Relaxed structures: CsTlNb2O7

Hydrostatic pressure was applied to CsTlNb2O7. The atoms and the lattice relaxed at each pressure.

CsTlNb2O7 (P4/mmm), at 2 GPa, relaxed in PBEsol (VASP):
{"group": "P4/mmm", "cell": {"a": 3.832, "c": 11.253}, "sites": [["Cs", "1b", 0, 0, 0.5], ["Nb", "2h", 0.5, 0.5, 0.2064], ["O", "1c", 0.5, 0.5, 0], ["O", "2h", 0.5, 0.5, 0.3643], ["O", "4i", 0, 0.5, 0.1686], ["Tl", "1a", 0, 0, 0]]}

CsTlNb2O7 (P4/mmm), at 4 GPa, relaxed in PBEsol (VASP):
{"group": "P4/mmm", "cell": {"a": 3.816, "c": 11.099}, "sites": [["Cs", "1b", 0, 0, 0.5], ["Nb", "2h", 0.5, 0.5, 0.2082], ["O", "1c", 0.5, 0.5, 0], ["O", "2h", 0.5, 0.5, 0.3681], ["O", "4i", 0, 0.5, 0.1693], ["Tl", "1a", 0, 0, 0]]}

CsTlNb2O7 (P4/mmm), at 8 GPa, relaxed in PBEsol (VASP):
{"group": "P4/mmm", "cell": {"a": 3.786, "c": 10.851}, "sites": [["Cs", "1b", 0, 0, 0.5], ["Nb", "2h", 0.5, 0.5, 0.2111], ["O", "1c", 0.5, 0.5, 0], ["O", "2h", 0.5, 0.5, 0.3741], ["O", "4i", 0, 0.5, 0.1703], ["Tl", "1a", 0, 0, 0]]}
